Relaxed structures: GeSe

The amount of Nb in GeSe was varied, by putting it in place of one Ge atom in cells of 32, 16 and 8 atoms. In each cell the atoms and the lattice relaxed.

GeSe (Pnma), relaxed in r2SCAN+rVV10:
{"group": "Pnma", "cell": {"a": 10.972, "b": 3.798, "c": 4.539}, "sites": [["Ge", "4c", 0.1245, 0.25, 0.1155], ["Se", "4c", 0.1482, 0.75, 0.4898]]}

Nb substituting for Ge in GeSe (Pnma), 6.25% Nb, spin-polarized, relaxed in r2SCAN+rVV10:
32
Lattice="-0.0151 0 -8.9276 0.0075 -7.6013 4.4638 -10.979 0 -0.0114" pbc="T T T"
Ge -4.118 -2.877 -7.187
Se -9.432 -0.885 -6.843
Se -1.594 -2.875 -6.654
Ge -6.947 -0.945 -6.256
Ge -6.753 -4.723 -6.127
Ge -1.382 -4.784 -4.973
Ge -1.332 -0.951 -4.977
Se -7.087 -6.651 -4.497
Se -7.171 -2.789 -4.487
Se -3.856 -0.96 -4.463
Se -3.874 -4.745 -4.401
Nb -9.683 -6.651 -4.304
Ge -9.667 -2.832 -3.871
Ge -4.121 -6.651 -2.697
Ge -4.111 -2.823 -2.723
Se -9.425 -4.816 -2.379
Se -1.6 -6.651 -2.222
Se -1.586 -2.826 -2.191
Se -9.29 -0.839 -2.128
Ge -6.94 -4.756 -1.792
Ge -6.745 -0.977 -1.663
Ge -1.325 -4.75 -0.513
Ge -1.374 -0.917 -0.509
Se -7.132 -6.651 -0.088
Se -3.848 -4.741 0
Se -7.164 -2.912 -0.023
Se -3.866 -0.955 0.062
Ge -9.592 -6.651 0.542
Ge -9.66 -2.869 0.593
Ge -4.17 -6.651 1.66
Se -1.673 -6.651 2.243
Se -9.283 -4.862 2.336

Nb substituting for Ge in GeSe (Pnma), 6.25% Nb, spin-polarized, relaxed in rVV10:
32
Lattice="-0.2549 0 -8.7055 0.1275 -7.9276 4.3527 -11.4655 0 -0.3053" pbc="T T T"
Se -1.844 -2.975 -6.899
Se -10.022 -0.938 -6.572
Ge -7.406 -0.974 -6.131
Ge -7.301 -4.944 -6.043
Ge -1.711 -4.966 -5.125
Ge -1.618 -1.026 -5.14
Se -4.219 -0.977 -4.713
Se -4.308 -4.954 -4.646
Se -7.569 -6.937 -4.348
Se -7.497 -2.917 -4.337
Nb -10.224 -6.937 -4.059
Ge -10.079 -2.973 -3.804
Ge -4.203 -6.937 -2.92
Ge -4.346 -2.945 -2.925
Se -1.489 -6.937 -2.604
Se -1.717 -2.971 -2.547
Se -9.895 -5.007 -2.219
Se -9.84 -0.861 -1.947
Ge -7.279 -4.972 -1.778
Ge -7.173 -1.002 -1.69
Ge -1.491 -4.92 -0.787
Ge -1.584 -0.98 -0.773
Se -4.091 -4.969 -0.361
Se -4.18 -0.992 -0.293
Se -7.365 -6.937 -0.012
Se -7.369 -3.028 0.016
Ge -9.919 -6.937 0.523
Ge -9.951 -2.973 0.548
Ge -4.232 -6.937 1.396
Ge -4.219 -3.001 1.427
Se -1.634 -6.937 1.826
Se -9.713 -5.085 2.406

Nb substituting for Ge in GeSe (Pnma), 12.5% Nb, spin-polarized, relaxed in r2SCAN+rVV10:
16
Lattice="-0.0577 3.7795 -4.6268 -0.0577 -3.7795 -4.6268 -10.4445 0 -0.1445" pbc="T T T"
Ge -3.935 0.945 -7.486
Se -9.041 -0.997 -7.124
Se -1.401 0.945 -6.773
Ge -6.574 -0.997 -6.457
Ge -1.15 -1.304 -5.208
Ge -1.15 3.193 -5.208
Se -7.142 -2.835 -4.778
Se -6.757 0.945 -4.811
Se -3.601 -1.042 -4.634
Se -3.601 2.931 -4.634
Ge -9.24 0.945 -4.215
Nb -9.803 -2.835 -3.965
Ge -4.029 0.945 -3.037
Se -8.984 -0.892 -2.497
Se -1.556 0.945 -2.526
Ge -6.516 -0.893 -1.831

Nb substituting for Ge in GeSe (Pnma), 12.5% Nb, spin-polarized, relaxed in rVV10:
16
Lattice="-0.038 3.8825 -4.6867 -0.038 -3.8825 -4.6867 -10.656 0 -0.0992" pbc="T T T"
Ge -3.998 0.971 -7.606
Se -9.206 -1.015 -7.154
Se -1.39 0.971 -6.876
Ge -6.662 -1.023 -6.48
Ge -1.136 -1.349 -5.272
Ge -1.136 3.291 -5.272
Se -7.277 -2.912 -4.762
Se -6.866 0.971 -4.805
Se -3.673 -1.071 -4.729
Se -3.673 3.012 -4.729
Ge -9.427 0.971 -4.229
Nb -9.964 -2.912 -3.934
Ge -4.092 0.971 -3.088
Se -1.562 0.971 -2.587
Se -9.168 -0.927 -2.467
Ge -6.624 -0.918 -1.793

Nb substituting for Ge in GeSe (Pnma), 25% Nb, relaxed in r2SCAN+rVV10:
8
Lattice="0 3.6001 0 0.6854 0 5.9689 8.5921 0 1.5387" pbc="T T T"
Nb 0.858 0.9 1.647
Ge 5.186 0.9 2.43
Se 1.478 2.7 3.444
Se 7.096 0.9 3.951
Ge 3.905 2.7 4.252
Se 3.53 0.9 5.998
Se 6.702 2.7 6.822
Ge 9.04 2.7 7.456

Nb substituting for Ge in GeSe (Pnma), 25% Nb, relaxed in rVV10:
8
Lattice="0 3.6546 0 0.6049 0 6.0441 8.9242 0 1.4041" pbc="T T T"
Nb 0.816 0.914 1.688
Ge 5.366 0.914 2.252
Se 1.512 2.741 3.468
Se 7.372 0.914 3.838
Ge 3.993 2.741 4.378
Se 3.515 0.914 6.163
Se 6.873 2.741 6.687
Ge 9.274 2.741 7.363
